Relaxed structures from a DFT study of C on O's site in ZrO2 (Pca21)

They can include metastable forms and reference structures, such as a clean host or a free molecule. Learned potentials proposed many of the starting structures, and made any amorphous part.

A periodic cell (CO63Zr32, charge +3, atomic moments summing to 0.7 μB), relaxed in r2SCAN:
96
Lattice="10.5722 0 0 5.2861 -10.1442 0 5.2861 0 -10.1948" pbc="T T T"
Zr 8.061 -1.138 -10.174
O 14.599 -4.993 -8.951
O 11.967 -10.113 -8.888
O 14.664 -9.939 -8.86
O 19.936 -9.927 -8.925
O 11.974 -5.567 -8.855
O 17.289 -5.242 -8.89
O 9.308 -4.84 -8.899
O 11.994 -0.211 -8.911
C 12.071 -6.952 -8.504
O 16.512 -7.92 -8.407
O 8.727 -7.328 -8.411
O 13.402 -7.285 -8.441
O 11.276 -3.014 -8.387
O 5.991 -2.838 -8.39
O 13.913 -2.2 -8.379
O 8.614 -2.132 -8.352
Zr 5.082 -1.168 -7.657
Zr 18.301 -8.974 -7.649
Zr 15.745 -6.203 -7.617
Zr 13.067 -3.866 -7.597
Zr 7.735 -3.836 -7.641
Zr 10.45 -1.257 -7.641
Zr 13.147 -9.149 -7.456
Zr 10.195 -6.166 -7.507
O 9.134 -9.944 -6.373
O 6.446 -5.246 -6.351
O 14.414 -4.915 -6.368
O 6.516 -0.224 -6.362
O 11.781 -0.184 -6.369
O 14.466 -10.085 -6.309
O 11.757 -5.24 -6.343
O 9.058 -4.884 -6.323
O 15.023 -7.384 -6.004
O 17.738 -7.919 -5.873
O 12.512 -2.866 -5.853
O 4.558 -2.187 -5.855
O 12.45 -7.984 -5.847
O 9.802 -7.285 -5.795
O 7.197 -2.9 -5.795
O 9.856 -2.253 -5.843
Zr 10.72 -8.975 -5.075
Zr 16.014 -8.963 -5.096
Zr 13.35 -6.275 -5.103
Zr 5.409 -3.858 -5.07
Zr 10.734 -3.89 -5.065
Zr 13.369 -1.175 -5.097
Zr 8.032 -6.274 -5.023
Zr 8.089 -1.265 -5.027
O 14.644 -9.97 -3.806
O 9.341 -9.948 -3.81
O 12.01 -5.264 -3.802
O 6.688 -5.234 -3.8
O 9.357 -4.897 -3.826
O 14.627 -4.903 -3.826
O 6.699 -0.191 -3.817
O 11.992 -0.185 -3.82
O 6.016 -7.918 -3.352
O 11.29 -7.95 -3.296
O 13.949 -7.291 -3.333
O 5.994 -2.856 -3.267
O 11.3 -2.881 -3.278
O 3.371 -2.198 -3.298
O 8.631 -7.231 -3.215
O 8.657 -2.198 -3.248
Zr 7.766 -8.966 -2.563
Zr 13.052 -8.959 -2.563
Zr 5.113 -6.259 -2.562
Zr 10.46 -6.239 -2.578
Zr 7.749 -3.869 -2.558
Zr 10.43 -1.193 -2.555
Zr 13.058 -3.871 -2.54
Zr 5.114 -1.162 -2.547
O 14.454 -9.94 -1.277
O 11.797 -5.254 -1.251
O 6.515 -5.246 -1.263
O 3.861 -4.883 -1.27
O 9.194 -4.83 -1.329
O 1.212 -0.189 -1.267
O 6.521 -0.202 -1.27
O 9.141 -9.951 -1.246
O 7.167 -7.939 -0.822
O 4.558 -7.258 -0.756
O 12.496 -7.949 -0.74
O 9.851 -7.271 -0.731
O 1.93 -2.853 -0.714
O 7.201 -2.897 -0.704
O 4.543 -2.179 -0.713
O 9.862 -2.175 -0.713
Zr 8.151 -6.243 -0.248
Zr 5.406 -8.97 -0.101
Zr 10.75 -8.982 -0.01
Zr 13.365 -6.247 -0.01
Zr 5.388 -3.851 -0.048
Zr 10.736 -3.877 -0.002
Zr 8.096 -1.192 -0.021

A periodic cell (CO63Zr32, charge +3, atomic moments summing to 0.7 μB), relaxed in r2SCAN:
96
Lattice="10.5722 0 0 5.2861 -10.1442 0 5.2861 0 -10.1948" pbc="T T T"
Zr 18.599 -6.242 -10.177
Zr 15.984 -3.886 -10.187
Zr 8.043 -1.204 -10.157
Zr 13.363 -1.179 -10.168
O 9.228 -4.71 -8.956
O 14.685 -9.985 -8.899
O 19.933 -9.912 -8.878
O 11.937 -5.27 -8.95
O 17.231 -5.243 -8.884
O 14.592 -4.892 -8.906
O 12.008 -0.175 -8.891
O 6.697 -0.076 -8.916
O 16.59 -7.916 -8.399
O 13.921 -7.308 -8.416
O 11.257 -2.911 -8.378
O 5.981 -2.836 -8.359
O 8.695 -7.208 -8.333
O 13.917 -2.164 -8.34
O 8.574 -2.109 -8.272
O 11.304 -7.909 -7.962
Zr 10.335 -5.98 -7.772
Zr 13.226 -9.068 -7.687
Zr 13.041 -3.868 -7.653
Zr 18.336 -8.929 -7.636
Zr 15.67 -6.25 -7.643
Zr 7.69 -3.839 -7.621
Zr 10.448 -1.214 -7.628
Zr 5.111 -1.147 -7.612
C 11.11 -7.793 -6.601
O 11.768 -5.229 -6.374
O 14.465 -9.958 -6.331
O 9.126 -9.934 -6.304
O 6.423 -5.23 -6.338
O 9.123 -5.037 -6.346
O 14.41 -4.848 -6.349
O 6.57 -0.226 -6.339
O 11.783 -0.156 -6.341
O 12.348 -7.858 -5.957
O 7.26 -7.9 -5.839
O 15.067 -7.295 -5.844
O 12.487 -2.872 -5.833
O 9.85 -2.231 -5.825
O 4.582 -2.133 -5.785
O 7.221 -2.933 -5.743
Zr 16.027 -8.949 -5.062
Zr 13.412 -6.163 -5.064
Zr 10.726 -3.893 -5.066
Zr 5.396 -3.838 -5.064
Zr 8.116 -1.219 -5.092
Zr 13.327 -1.201 -5.068
Zr 7.923 -6.178 -5.019
Zr 10.695 -9.213 -4.926
O 14.637 -9.961 -3.807
O 11.974 -5.271 -3.807
O 6.657 -5.243 -3.783
O 9.315 -4.907 -3.815
O 14.611 -4.903 -3.807
O 6.702 -0.25 -3.783
O 11.991 -0.165 -3.788
O 9.306 -10.046 -3.72
O 8.716 -7.36 -3.458
O 11.299 -7.964 -3.345
O 6.029 -7.916 -3.264
O 13.929 -7.292 -3.304
O 11.268 -2.886 -3.28
O 3.333 -2.242 -3.263
O 8.632 -2.191 -3.259
O 5.96 -2.915 -3.204
Zr 10.401 -6.27 -2.562
Zr 7.766 -8.962 -2.505
Zr 13.044 -8.961 -2.539
Zr 5.09 -6.266 -2.505
Zr 7.764 -3.867 -2.524
Zr 13.021 -3.895 -2.515
Zr 5.088 -1.25 -2.455
Zr 10.398 -1.2 -2.546
O 6.506 -5.266 -1.275
O 11.751 -5.267 -1.25
O 3.835 -4.911 -1.267
O 9.141 -4.894 -1.272
O 1.186 -0.196 -1.262
O 9.101 -9.977 -1.211
O 14.429 -9.939 -1.249
O 6.488 -0.18 -1.247
O 12.481 -7.932 -0.752
O 9.797 -7.313 -0.816
O 7.154 -7.956 -0.67
O 4.562 -7.246 -0.651
O 1.899 -2.887 -0.706
O 7.195 -2.864 -0.712
O 4.523 -2.195 -0.672
O 9.836 -2.183 -0.713
Zr 5.385 -9.013 -0.055
Zr 5.443 -3.881 -0.053
Zr 10.732 -8.958 -0.002
Zr 8.09 -6.259 -0.018

A periodic cell (CO63Zr32, charge +4), relaxed in HSE06:
96
Lattice="10.5722 0 0 5.2861 -10.1442 0 5.2861 0 -10.1948" pbc="T T T"
Zr 8.042 -1.201 -10.17
Zr 13.367 -1.203 -10.183
O 11.908 -5.3 -8.971
O 9.221 -4.705 -9.008
O 11.983 -10.057 -8.947
O 14.718 -9.987 -8.914
O 19.96 -9.928 -8.91
O 17.249 -5.232 -8.91
O 14.597 -4.916 -8.93
O 12.031 -0.17 -8.913
O 16.629 -7.893 -8.437
O 8.838 -7.269 -8.422
O 13.87 -7.316 -8.426
O 11.27 -2.921 -8.414
O 5.999 -2.787 -8.432
O 13.928 -2.186 -8.378
O 8.579 -2.083 -8.308
Zr 10.269 -5.929 -7.778
Zr 13.289 -9.081 -7.706
Zr 18.34 -8.942 -7.656
Zr 15.691 -6.245 -7.654
Zr 13.048 -3.884 -7.681
Zr 7.68 -3.811 -7.663
Zr 10.472 -1.23 -7.64
Zr 5.107 -1.147 -7.622
C 11.436 -7.485 -6.649
O 14.484 -9.978 -6.354
O 6.442 -5.211 -6.37
O 11.784 -5.24 -6.381
O 9.109 -4.964 -6.393
O 14.438 -4.836 -6.373
O 6.551 -0.157 -6.375
O 11.8 -0.145 -6.373
O 9.137 -9.939 -6.32
O 10.298 -7.425 -6.013
O 7.273 -7.883 -5.892
O 12.423 -7.903 -5.929
O 15.091 -7.297 -5.883
O 12.494 -2.873 -5.882
O 9.869 -2.232 -5.854
O 7.2 -2.88 -5.82
O 4.586 -2.135 -5.823
Zr 16.054 -8.947 -5.081
Zr 10.749 -3.884 -5.073
Zr 5.435 -3.825 -5.09
Zr 8.138 -1.226 -5.115
Zr 13.336 -1.224 -5.088
Zr 7.966 -6.19 -5.04
Zr 13.495 -6.117 -5.035
Zr 10.69 -9.265 -4.892
O 9.366 -4.946 -3.851
O 14.662 -9.978 -3.838
O 12.019 -5.261 -3.815
O 6.712 -5.234 -3.82
O 14.667 -4.914 -3.829
O 6.732 -0.251 -3.805
O 12.025 -0.154 -3.823
O 9.338 -10.086 -3.722
O 8.708 -7.366 -3.44
O 11.31 -7.997 -3.333
O 6.042 -7.922 -3.308
O 13.954 -7.303 -3.344
O 11.298 -2.877 -3.324
O 3.358 -2.268 -3.305
O 8.662 -2.231 -3.332
O 5.993 -2.908 -3.244
Zr 13.053 -8.956 -2.558
Zr 10.411 -6.291 -2.568
Zr 10.399 -1.22 -2.585
Zr 7.77 -8.959 -2.517
Zr 5.121 -6.286 -2.525
Zr 7.786 -3.878 -2.543
Zr 13.033 -3.885 -2.516
Zr 5.102 -1.285 -2.446
O 14.414 -9.985 -1.29
O 6.509 -5.257 -1.303
O 11.751 -5.262 -1.268
O 3.839 -4.937 -1.301
O 9.138 -4.92 -1.3
O 1.178 -0.216 -1.3
O 6.485 -0.18 -1.268
O 9.09 -9.995 -1.223
O 12.484 -7.926 -0.787
O 9.793 -7.329 -0.822
O 7.178 -2.856 -0.758
O 9.815 -2.22 -0.777
O 7.124 -7.942 -0.723
O 4.543 -7.284 -0.747
O 1.891 -2.875 -0.74
O 4.497 -2.218 -0.7
Zr 5.355 -9.047 -0.165
Zr 5.454 -3.888 -0.079
Zr 10.757 -8.959 -0.027
Zr 8.088 -6.274 -0.045
Zr 13.323 -6.242 -0.026
Zr 10.697 -3.891 -0.017

A periodic cell (CO63Zr32, charge +3, net moment 1 μB), relaxed in HSE06:
96
Lattice="10.5722 0 0 5.2861 -10.1442 0 5.2861 0 -10.1948" pbc="T T T"
Zr 16.047 -8.963 -10.181
Zr 13.379 -6.293 -10.175
Zr 10.749 -3.919 -10.151
Zr 15.984 -3.855 -10.166
Zr 8.172 -1.235 -10.167
Zr 13.395 -1.208 -10.187
C 10.024 -7.417 -9.154
O 14.733 -10 -8.882
O 19.966 -10.008 -8.915
O 17.262 -5.241 -8.879
O 14.657 -4.932 -8.889
O 9.293 -4.849 -8.885
O 12.035 -0.207 -8.893
O 6.752 -0.017 -8.894
O 12.024 -5.269 -8.849
O 8.794 -7.365 -8.512
O 16.657 -7.908 -8.402
O 13.89 -7.334 -8.399
O 6.02 -2.825 -8.387
O 13.954 -2.22 -8.392
O 11.289 -2.921 -8.348
O 8.65 -2.154 -8.311
Zr 18.3 -9.052 -7.596
Zr 13.227 -9.039 -7.552
Zr 15.688 -6.268 -7.603
Zr 13.099 -3.87 -7.607
Zr 7.74 -3.847 -7.634
Zr 5.13 -1.186 -7.601
Zr 10.46 -1.238 -7.605
Zr 10.438 -6.002 -7.471
O 9.157 -9.961 -6.35
O 6.494 -5.242 -6.353
O 6.534 -0.153 -6.36
O 11.806 -0.154 -6.354
O 14.476 -9.99 -6.325
O 11.819 -5.16 -6.271
O 14.425 -4.923 -6.336
O 9.141 -4.84 -6.333
O 12.426 -7.848 -6.016
O 7.206 -7.915 -5.858
O 9.839 -7.26 -5.906
O 15.108 -7.316 -5.828
O 7.218 -2.866 -5.822
O 12.516 -2.817 -5.822
O 4.581 -2.201 -5.839
O 9.888 -2.176 -5.768
Zr 10.748 -8.942 -5.104
Zr 8.105 -6.262 -5.077
Zr 5.466 -3.867 -5.088
Zr 8.099 -1.213 -5.059
Zr 13.412 -1.183 -5.052
Zr 16.057 -8.948 -5.041
Zr 13.38 -6.259 -5.05
Zr 10.773 -3.819 -4.996
O 9.408 -9.963 -3.796
O 14.656 -9.967 -3.817
O 6.73 -5.263 -3.795
O 12.058 -5.225 -3.761
O 9.386 -4.908 -3.793
O 14.688 -4.889 -3.816
O 6.735 -0.162 -3.816
O 12.038 -0.146 -3.814
O 11.358 -7.891 -3.377
O 8.676 -7.299 -3.312
O 6.037 -2.873 -3.276
O 3.399 -2.2 -3.266
O 8.677 -2.224 -3.272
O 6.021 -7.948 -3.216
O 14.003 -7.272 -3.233
O 11.347 -2.861 -3.237
Zr 13.054 -8.952 -2.556
Zr 5.189 -6.196 -2.609
Zr 10.415 -1.197 -2.589
Zr 7.83 -8.971 -2.522
Zr 10.413 -6.264 -2.541
Zr 7.781 -3.889 -2.51
Zr 13.098 -3.865 -2.505
Zr 5.161 -1.189 -2.532
O 14.49 -9.956 -1.294
O 3.856 -5.011 -1.275
O 1.33 -0.346 -1.306
O 6.543 -0.166 -1.255
O 9.189 -9.985 -1.237
O 6.482 -5.288 -1.232
O 11.737 -5.222 -1.247
O 9.123 -4.913 -1.243
O 12.496 -7.891 -0.784
O 9.83 -7.313 -0.764
O 7.149 -7.999 -0.699
O 7.22 -2.893 -0.707
O 4.582 -2.248 -0.726
O 9.875 -2.177 -0.743
O 1.985 -2.946 -0.646
O 4.541 -7.321 -0.314
Zr 5.523 -9.238 -0.111
Zr 13.2 -6.147 -0.035

A periodic cell (CO63Zr32, charge +2), relaxed in HSE06:
96
Lattice="10.5722 0 0 5.2861 -10.1442 0 5.2861 0 -10.1948" pbc="T T T"
Zr 8.078 -1.183 -10.174
O 9.259 -4.755 -8.972
O 11.96 -10.119 -8.946
O 14.677 -9.975 -8.918
O 19.947 -9.925 -8.947
O 11.94 -5.289 -8.934
O 17.255 -5.24 -8.916
O 14.61 -4.909 -8.927
O 12.026 -0.158 -8.917
O 16.612 -7.904 -8.413
O 8.788 -7.261 -8.424
O 13.852 -7.317 -8.405
O 11.277 -2.884 -8.41
O 6.001 -2.816 -8.409
O 13.934 -2.182 -8.393
O 8.596 -2.117 -8.332
Zr 18.359 -8.926 -7.659
Zr 15.671 -6.256 -7.652
Zr 10.337 -5.994 -7.661
Zr 13.045 -3.866 -7.665
Zr 7.705 -3.84 -7.662
Zr 5.114 -1.142 -7.65
Zr 13.131 -9.045 -7.622
Zr 10.446 -1.186 -7.65
C 11.217 -7.891 -6.804
O 9.145 -9.99 -6.383
O 14.463 -9.953 -6.365
O 6.452 -5.247 -6.378
O 11.788 -5.175 -6.358
O 9.112 -4.918 -6.374
O 14.423 -4.858 -6.377
O 11.792 -0.133 -6.38
O 6.635 -0.366 -6.347
O 10.14 -7.349 -6.023
O 7.28 -7.9 -5.859
O 12.413 -7.843 -5.915
O 15.104 -7.286 -5.865
O 12.506 -2.839 -5.868
O 7.247 -2.952 -5.783
O 4.595 -2.174 -5.839
O 9.882 -2.204 -5.849
Zr 10.785 -9.175 -5.079
Zr 16.039 -8.948 -5.092
Zr 8.015 -6.2 -5.051
Zr 13.426 -6.15 -5.075
Zr 10.756 -3.859 -5.064
Zr 5.446 -3.847 -5.098
Zr 8.139 -1.238 -5.104
Zr 13.372 -1.19 -5.097
O 9.354 -10.012 -3.807
O 14.667 -9.984 -3.842
O 6.722 -5.254 -3.825
O 12.029 -5.236 -3.81
O 9.38 -4.929 -3.839
O 14.666 -4.905 -3.829
O 6.742 -0.222 -3.81
O 12.022 -0.161 -3.832
O 8.666 -7.301 -3.363
O 11.3 -7.964 -3.337
O 6.022 -7.939 -3.289
O 13.946 -7.293 -3.341
O 5.997 -2.894 -3.254
O 11.31 -2.867 -3.303
O 3.365 -2.231 -3.299
O 8.67 -2.238 -3.294
Zr 7.785 -8.962 -2.556
Zr 13.024 -8.939 -2.571
Zr 10.422 -6.289 -2.561
Zr 10.402 -1.211 -2.585
Zr 5.113 -6.275 -2.543
Zr 7.771 -3.889 -2.539
Zr 13.054 -3.876 -2.519
Zr 5.108 -1.216 -2.523
O 9.108 -9.98 -1.26
O 14.417 -9.977 -1.306
O 6.492 -5.255 -1.289
O 11.76 -5.245 -1.27
O 3.843 -4.929 -1.291
O 9.131 -4.909 -1.284
O 1.192 -0.208 -1.309
O 6.481 -0.175 -1.266
O 12.484 -7.924 -0.775
O 4.553 -7.29 -0.751
O 9.813 -7.305 -0.782
O 9.841 -2.196 -0.753
O 7.14 -7.955 -0.701
O 1.915 -2.867 -0.726
O 7.198 -2.87 -0.74
O 4.529 -2.204 -0.728
Zr 5.366 -9.047 -0.166
Zr 10.738 -8.958 -0.008
Zr 8.081 -6.277 -0.023
Zr 13.354 -6.246 0
Zr 5.442 -3.883 -0.044
Zr 10.711 -3.886 -0.012
Zr 8.078 -1.196 0

A periodic cell (CO63Zr32, charge +1, net moment 1 μB), relaxed in HSE06:
96
Lattice="10.5722 0 0 5.2861 -10.1442 0 5.2861 0 -10.1948" pbc="T T T"
Zr 16.013 -3.904 -10.161
Zr 10.745 -3.842 -10.19
O 12.041 -5.077 -8.953
O 14.647 -9.943 -8.879
O 19.96 -9.947 -8.902
O 17.355 -5.242 -8.885
O 14.673 -5.09 -8.904
O 9.361 -4.841 -8.913
O 6.681 -0.259 -8.922
O 12.026 -0.141 -8.907
C 11.805 -7.667 -8.479
O 13.171 -7.394 -8.476
O 16.515 -7.901 -8.4
O 8.76 -7.311 -8.433
O 11.29 -2.819 -8.376
O 13.947 -2.235 -8.417
O 5.973 -2.928 -8.337
O 8.626 -2.145 -8.348
Zr 5.091 -1.209 -7.653
Zr 13.052 -9.244 -7.55
Zr 18.348 -8.952 -7.64
Zr 10.367 -6.156 -7.64
Zr 15.829 -6.191 -7.559
Zr 13.068 -3.876 -7.612
Zr 7.783 -3.833 -7.624
Zr 10.443 -1.193 -7.612
O 9.13 -9.973 -6.372
O 11.798 -5.259 -6.367
O 14.446 -4.911 -6.365
O 11.797 -0.159 -6.361
O 14.461 -10.047 -6.273
O 6.519 -5.217 -6.338
O 9.134 -4.876 -6.342
O 6.478 -0.245 -6.345
O 15.093 -7.33 -5.956
O 7.188 -7.891 -5.894
O 9.857 -7.276 -5.869
O 12.521 -8.024 -5.763
O 7.222 -2.877 -5.795
O 12.503 -2.869 -5.832
O 4.551 -2.215 -5.845
O 9.871 -2.243 -5.819
Zr 16.022 -8.964 -5.088
Zr 10.749 -8.939 -5.086
Zr 8.118 -6.262 -5.066
Zr 13.374 -6.296 -5.105
Zr 5.443 -3.859 -5.061
Zr 10.758 -3.897 -5.068
Zr 13.39 -1.188 -5.079
Zr 8.119 -1.244 -5.008
O 9.383 -9.98 -3.822
O 14.681 -9.981 -3.773
O 12.027 -5.262 -3.804
O 6.735 -5.238 -3.814
O 9.387 -4.911 -3.798
O 14.661 -4.916 -3.822
O 6.741 -0.174 -3.798
O 12.021 -0.174 -3.819
O 6.023 -7.917 -3.364
O 11.283 -7.941 -3.266
O 8.669 -7.286 -3.305
O 13.953 -7.296 -3.326
O 6.012 -2.85 -3.288
O 11.308 -2.872 -3.278
O 3.374 -2.213 -3.278
O 8.674 -2.218 -3.253
Zr 7.77 -8.959 -2.564
Zr 5.116 -6.274 -2.562
Zr 13.06 -8.955 -2.54
Zr 10.413 -6.27 -2.513
Zr 7.762 -3.885 -2.547
Zr 13.054 -3.889 -2.539
Zr 5.131 -1.167 -2.537
Zr 10.431 -1.197 -2.516
O 9.131 -9.958 -1.268
O 14.416 -9.981 -1.255
O 6.473 -5.229 -1.28
O 3.849 -4.897 -1.268
O 9.119 -4.869 -1.261
O 1.211 -0.164 -1.27
O 6.492 -0.16 -1.261
O 11.765 -5.244 -1.244
O 7.16 -7.916 -0.858
O 4.535 -7.308 -0.803
O 7.199 -2.837 -0.766
O 12.467 -7.909 -0.748
O 9.78 -7.275 -0.698
O 1.919 -2.873 -0.717
O 4.562 -2.175 -0.724
O 9.868 -2.209 -0.708
Zr 7.98 -6.205 -0.082
Zr 5.464 -8.958 -0.024
Zr 10.732 -8.941 -0.006
Zr 13.395 -6.249 -0.01
Zr 2.813 -1.196 -0.016
Zr 8.092 -1.18 -0.001

A periodic cell (CO63Zr32), relaxed in HSE06:
96
Lattice="10.5722 0 0 5.2861 -10.1442 0 5.2861 0 -10.1948" pbc="T T T"
Zr 16.004 -3.917 -10.162
Zr 10.738 -3.844 -10.181
Zr 10.858 -8.864 -10.124
O 19.957 -9.955 -8.919
O 14.626 -9.944 -8.896
O 17.358 -5.258 -8.886
O 12.045 -5.052 -8.94
O 14.681 -5.059 -8.899
O 9.371 -4.859 -8.913
O 6.682 -0.283 -8.901
O 12.015 -0.141 -8.916
C 11.792 -7.651 -8.538
O 16.506 -7.91 -8.387
O 8.774 -7.327 -8.434
O 13.279 -7.333 -8.421
O 11.291 -2.807 -8.369
O 8.635 -2.171 -8.367
O 13.945 -2.226 -8.407
O 5.974 -2.935 -8.338
Zr 18.355 -8.96 -7.655
Zr 5.094 -1.207 -7.662
Zr 13.029 -9.196 -7.569
Zr 10.415 -6.195 -7.64
Zr 15.807 -6.194 -7.569
Zr 7.79 -3.851 -7.628
Zr 13.074 -3.869 -7.605
Zr 10.425 -1.18 -7.625
O 9.127 -9.973 -6.38
O 11.802 -5.251 -6.354
O 14.448 -4.902 -6.358
O 11.8 -0.168 -6.371
O 14.46 -10.032 -6.298
O 6.512 -5.225 -6.341
O 9.125 -4.865 -6.323
O 6.47 -0.22 -6.348
O 7.206 -7.903 -5.899
O 9.869 -7.269 -5.851
O 15.107 -7.311 -5.929
O 7.215 -2.868 -5.808
O 12.498 -2.872 -5.817
O 4.55 -2.215 -5.843
O 9.871 -2.231 -5.824
O 12.536 -8.028 -5.714
Zr 16.023 -8.967 -5.109
Zr 10.748 -8.932 -5.081
Zr 8.119 -6.264 -5.071
Zr 13.377 -6.29 -5.097
Zr 5.447 -3.863 -5.064
Zr 10.743 -3.893 -5.059
Zr 13.388 -1.192 -5.089
Zr 8.118 -1.229 -5.027
O 9.382 -9.992 -3.833
O 14.68 -9.975 -3.796
O 12.022 -5.262 -3.8
O 6.743 -5.237 -3.811
O 9.386 -4.915 -3.787
O 14.664 -4.916 -3.818
O 6.739 -0.183 -3.796
O 12.01 -0.186 -3.829
O 6.021 -7.919 -3.39
O 8.676 -7.3 -3.326
O 13.942 -7.285 -3.306
O 6.004 -2.857 -3.287
O 11.294 -2.874 -3.263
O 3.364 -2.213 -3.276
O 8.671 -2.225 -3.275
O 11.27 -7.952 -3.243
Zr 7.77 -8.975 -2.592
Zr 5.122 -6.285 -2.558
Zr 13.064 -8.962 -2.537
Zr 10.401 -6.273 -2.503
Zr 7.766 -3.886 -2.535
Zr 13.045 -3.89 -2.538
Zr 5.133 -1.172 -2.54
Zr 10.417 -1.179 -2.5
O 9.127 -9.96 -1.279
O 14.36 -10.042 -1.304
O 6.457 -5.228 -1.267
O 3.842 -4.895 -1.268
O 9.102 -4.884 -1.252
O 1.216 -0.151 -1.257
O 6.466 -0.156 -1.261
O 11.765 -5.25 -1.244
O 7.196 -7.898 -0.939
O 4.533 -7.312 -0.817
O 7.19 -2.833 -0.77
O 12.474 -7.923 -0.73
O 9.791 -7.27 -0.69
O 1.916 -2.879 -0.715
O 4.556 -2.175 -0.727
O 9.863 -2.226 -0.709
Zr 10.719 -8.937 -0.009
Zr 13.408 -6.26 -0.009
Zr 7.957 -6.244 -0.032
Zr 2.804 -1.196 -0.021
Zr 8.089 -1.171 -0.007

A periodic cell (CO63Zr32, charge -1, net moment 1 μB), relaxed in HSE06:
96
Lattice="10.5722 0 0 5.2861 -10.1442 0 5.2861 0 -10.1948" pbc="T T T"
Zr 13.36 -6.273 -10.169
Zr 18.665 -6.258 -10.189
Zr 10.734 -3.879 -10.191
Zr 16.015 -3.896 -10.183
O 14.66 -9.992 -8.936
O 19.931 -9.96 -8.937
O 17.277 -5.252 -8.918
O 12.011 -5.22 -8.906
O 9.337 -4.859 -8.935
O 14.646 -4.9 -8.909
O 6.729 -0.285 -8.939
O 12.013 -0.171 -8.928
O 16.551 -7.959 -8.369
O 13.916 -7.272 -8.368
O 8.578 -7.226 -8.355
O 5.986 -2.896 -8.362
O 11.295 -2.862 -8.382
O 8.655 -2.209 -8.374
O 13.936 -2.197 -8.384
C 11.248 -7.989 -8.295
Zr 13.049 -8.997 -7.656
Zr 18.35 -8.944 -7.66
Zr 5.138 -1.165 -7.67
Zr 15.689 -6.262 -7.64
Zr 10.389 -6.193 -7.622
Zr 7.751 -3.881 -7.643
Zr 13.058 -3.874 -7.632
Zr 10.412 -1.187 -7.64
O 9.163 -9.955 -6.391
O 6.481 -5.249 -6.364
O 14.423 -4.895 -6.367
O 6.526 -0.215 -6.368
O 11.807 -0.176 -6.387
O 14.466 -9.996 -6.35
O 11.788 -5.231 -6.343
O 9.098 -4.862 -6.333
O 7.23 -7.951 -5.827
O 15.165 -7.265 -5.824
O 7.213 -2.871 -5.823
O 12.506 -2.86 -5.825
O 4.574 -2.197 -5.841
O 9.87 -2.212 -5.827
O 12.579 -8.002 -5.701
O 9.864 -7.218 -5.747
Zr 16.031 -8.967 -5.111
Zr 10.771 -8.924 -5.141
Zr 8.091 -6.258 -5.08
Zr 13.388 -6.264 -5.083
Zr 5.454 -3.877 -5.098
Zr 10.738 -3.884 -5.072
Zr 8.107 -1.189 -5.093
Zr 13.402 -1.173 -5.113
O 9.375 -9.957 -3.846
O 14.659 -9.967 -3.818
O 6.727 -5.237 -3.811
O 12.018 -5.246 -3.805
O 9.373 -4.894 -3.796
O 14.66 -4.895 -3.82
O 6.727 -0.179 -3.821
O 12.013 -0.177 -3.846
O 11.273 -7.951 -3.256
O 6.001 -7.946 -3.299
O 8.628 -7.26 -3.254
O 13.929 -7.263 -3.269
O 6.004 -2.865 -3.285
O 11.293 -2.87 -3.272
O 3.36 -2.194 -3.289
O 8.652 -2.212 -3.288
Zr 7.767 -8.967 -2.568
Zr 13.047 -8.956 -2.554
Zr 5.129 -1.169 -2.568
Zr 5.116 -6.267 -2.543
Zr 10.399 -6.27 -2.534
Zr 7.766 -3.885 -2.537
Zr 13.053 -3.882 -2.54
Zr 10.408 -1.181 -2.54
O 9.144 -9.963 -1.29
O 14.393 -10.005 -1.298
O 6.479 -5.247 -1.26
O 11.771 -5.25 -1.267
O 3.846 -4.895 -1.276
O 9.117 -4.905 -1.253
O 1.236 -0.196 -1.304
O 6.483 -0.175 -1.276
O 7.217 -7.94 -0.766
O 4.537 -7.283 -0.78
O 4.578 -2.205 -0.753
O 12.493 -7.947 -0.726
O 9.855 -7.268 -0.711
O 1.932 -2.889 -0.723
O 7.215 -2.868 -0.738
O 9.863 -2.21 -0.735
Zr 10.736 -8.959 0
Zr 5.478 -8.936 -0.013
Zr 2.817 -1.196 -0.014
Zr 8.095 -1.183 -0.002
